Relaxed structures: Ti2Ag

In Ti2Ag, one Ti atom in 18 was replaced by Al, Zn or Ir. All runs used one cell of 27 atoms, in which the atoms and the lattice relaxed.

Ti2Ag (I4/mmm), relaxed in PBEsol:
{"group": "I4/mmm", "cell": {"a": 2.891, "c": 11.912}, "sites": [["Ag", "2a", 0, 0, 0], ["Ti", "4e", 0, 0, 0.3284]]}

Al substituting for Ti in Ti2Ag (I4/mmm), 1 in 18, relaxed in PBEsol:
{"group": "I4mm", "cell": {"a": 8.692, "c": 11.817}, "sites": [["Ag", "2a", 0, 0, 0.3283], ["Ag", "8c", 0.1669, 0.1669, 0.8363], ["Ag", "8d", 0, 0.3331, 0.3336], ["Al", "2a", 0, 0, 0.0021], ["Ti", "2a", 0, 0, 0.6657], ["Ti", "8c", 0.1636, 0.1636, 0.5057], ["Ti", "8c", 0.168, 0.168, 0.1605], ["Ti", "8d", 0, 0.3322, 0.0034], ["Ti", "8d", 0, 0.334, 0.6616]]}

Al substituting for Ti in Ti2Ag (I4/mmm), 1 in 18, relaxed in r2SCAN:
{"group": "I4mm", "cell": {"a": 8.779, "c": 11.907}, "sites": [["Ag", "2a", 0, 0, 0.3289], ["Ag", "8c", 0.1666, 0.1666, 0.8359], ["Ag", "8d", 0, 0.3334, 0.3339], ["Al", "2a", 0, 0, 0.0036], ["Ti", "2a", 0, 0, 0.665], ["Ti", "8c", 0.1638, 0.1638, 0.5058], ["Ti", "8c", 0.1676, 0.1676, 0.1606], ["Ti", "8d", 0, 0.3313, 0.0034], ["Ti", "8d", 0, 0.3341, 0.661]]}

Al substituting for Ti in Ti2Ag (I4/mmm), 1 in 18, relaxed in HSE06:
{"group": "I4mm", "cell": {"a": 8.779, "c": 11.943}, "sites": [["Ag", "2a", 0, 0, 0.3288], ["Ag", "8c", 0.1664, 0.1664, 0.836], ["Ag", "8d", 0, 0.3337, 0.3338], ["Al", "2a", 0, 0, 0.0058], ["Ti", "2a", 0, 0, 0.6626], ["Ti", "8c", 0.1642, 0.1642, 0.5071], ["Ti", "8c", 0.1675, 0.1675, 0.1594], ["Ti", "8d", 0, 0.3313, 0.0052], ["Ti", "8d", 0, 0.3338, 0.6593]]}

Zn substituting for Ti in Ti2Ag (I4/mmm), 1 in 18, relaxed in PBEsol:
{"group": "I4mm", "cell": {"a": 8.651, "c": 11.895}, "sites": [["Ag", "2a", 0, 0, 0.3286], ["Ag", "8c", 0.1661, 0.1661, 0.8362], ["Ag", "8d", 0, 0.3334, 0.3339], ["Ti", "2a", 0, 0, 0.6645], ["Ti", "8c", 0.1641, 0.1641, 0.5054], ["Ti", "8c", 0.1685, 0.1685, 0.1606], ["Ti", "8d", 0, 0.3308, 0.0033], ["Ti", "8d", 0, 0.334, 0.661], ["Zn", "2a", 0, 0, 0.0051]]}

Zn substituting for Ti in Ti2Ag (I4/mmm), 1 in 18, relaxed in r2SCAN:
{"group": "I4mm", "cell": {"a": 8.743, "c": 11.984}, "sites": [["Ag", "2a", 0, 0, 0.329], ["Ag", "8c", 0.1659, 0.1659, 0.836], ["Ag", "8d", 0, 0.3338, 0.3341], ["Ti", "2a", 0, 0, 0.6637], ["Ti", "8c", 0.1642, 0.1642, 0.5053], ["Ti", "8c", 0.1683, 0.1683, 0.1608], ["Ti", "8d", 0, 0.3303, 0.0035], ["Ti", "8d", 0, 0.3339, 0.6605], ["Zn", "2a", 0, 0, 0.0067]]}

Zn substituting for Ti in Ti2Ag (I4/mmm), 1 in 18, relaxed in HSE06:
{"group": "I4mm", "cell": {"a": 8.759, "c": 12.0}, "sites": [["Ag", "2a", 0, 0, 0.3291], ["Ag", "8c", 0.166, 0.166, 0.836], ["Ag", "8d", 0, 0.334, 0.334], ["Ti", "2a", 0, 0, 0.6612], ["Ti", "8c", 0.1646, 0.1646, 0.5066], ["Ti", "8c", 0.168, 0.168, 0.1597], ["Ti", "8d", 0, 0.331, 0.0054], ["Ti", "8d", 0, 0.3334, 0.6591], ["Zn", "2a", 0, 0, 0.0066]]}

Ir substituting for Ti in Ti2Ag (I4/mmm), 1 in 18, relaxed in PBEsol:
27
Lattice="-4.2147 -4.2149 6.222 4.205 -4.2048 -6.2217 4.2045 -4.2051 6.2216" pbc="T T T"
Ag 4.186 -4.195 -6.194
Ti 5.582 -5.591 -4.129
Ti 2.796 -5.635 -4.039
Ti 2.797 -2.805 -4.045
Ti 4.198 -4.208 -2.137
Ag 5.61 -8.402 0.026
Ag 2.792 -5.626 -0.045
Ag 5.611 -5.621 0.028
Ag 2.796 -2.805 0.004
Ti 4.217 -9.794 2.09
Ti 1.365 -4.236 2.09
Ti 4.214 -4.224 2.093
Ti 1.411 -7.02 2.184
Ti 4.172 -7.01 2.183
Ti -1.419 -4.191 2.183
Ti 2.792 -8.549 4.104
Ti 5.597 -8.414 4.083
Ti -0.015 -5.617 4.084
Ti 5.598 -5.608 4.084
Ti 2.791 -5.484 4.104
Ti 0.118 -2.811 4.104
Ir 2.795 -2.806 4.064
Ag 4.177 -9.835 6.248
Ag 1.403 -7.017 6.178
Ag 4.179 -7.015 6.177
Ag -1.415 -4.199 6.178
Ti 1.258 -7.015 10.325

Ir substituting for Ti in Ti2Ag (I4/mmm), 1 in 18, relaxed in r2SCAN (doubtful: this method may have relaxed the cell to another structure than the given one):
27
Lattice="-4.2966 -4.2966 6.2678 4.2152 -4.2175 -6.2693 4.2175 -4.2153 6.2693" pbc="T T T"
Ag 4.203 -4.214 -6.231
Ti 2.801 -5.679 -4.059
Ti 5.625 -5.637 -4.148
Ti 2.802 -2.815 -4.076
Ti 4.217 -4.229 -2.156
Ag 2.773 -5.67 -0.053
Ag 5.606 -8.444 0.034
Ag 5.62 -5.629 0.039
Ag 2.803 -2.814 -0.006
Ti 4.211 -9.839 2.098
Ti 1.315 -4.301 2.094
Ti 4.197 -4.207 2.121
Ti 1.37 -7.109 2.206
Ti 4.156 -7.031 2.211
Ti -1.492 -4.246 2.206
Ti 2.766 -8.629 4.132
Ti 5.599 -8.451 4.108
Ti -0.073 -5.69 4.102
Ti 5.605 -5.615 4.113
Ti 2.757 -5.502 4.132
Ti 0.115 -2.86 4.132
Ir 2.807 -2.81 4.087
Ag 1.361 -7.077 6.216
Ag 4.164 -7.059 6.216
Ag -1.46 -4.256 6.216
Ag 4.139 -9.911 6.3
Ti 1.205 -7.066 10.402

Ir substituting for Ti in Ti2Ag (I4/mmm), 1 in 18, relaxed in HSE06 (doubtful: this method may have relaxed the cell to another structure than the given one):
27
Lattice="-4.448 -4.448 6.2283 4.1271 -4.127 -6.2282 4.127 -4.1271 6.2282" pbc="T T T"
Ag 4.156 -4.166 -6.144
Ti 2.744 -2.754 -4.064
Ti 2.728 -5.652 -4.015
Ti 4.167 -4.176 -2.173
Ag 2.607 -5.627 -0.068
Ag 5.43 -8.322 0.03
Ag 2.744 -2.754 -0.049
Ag 5.459 -5.469 0.084
Ti 4.051 -9.701 2.075
Ti 1.117 -4.381 2.074
Ti 1.195 -7.185 2.212
Ti 3.972 -6.897 2.214
Ti 3.986 -3.996 2.181
Ti 1.502 -1.511 2.181
Ti 5.443 -8.309 4.036
Ti -0.275 -5.773 4.034
Ti 5.139 -11.147 4.098
Ti 2.605 -8.613 4.098
Ti 2.561 -5.472 4.098
Ti 5.449 -5.458 4.056
Ti 0.026 -2.936 4.098
Ir 2.742 -2.756 4.072
Ag 1.169 -7.065 6.161
Ag 3.998 -7.018 6.16
Ag -1.567 -4.329 6.161
Ag 3.864 -9.888 6.258
Ti 2.439 -8.43 8.441
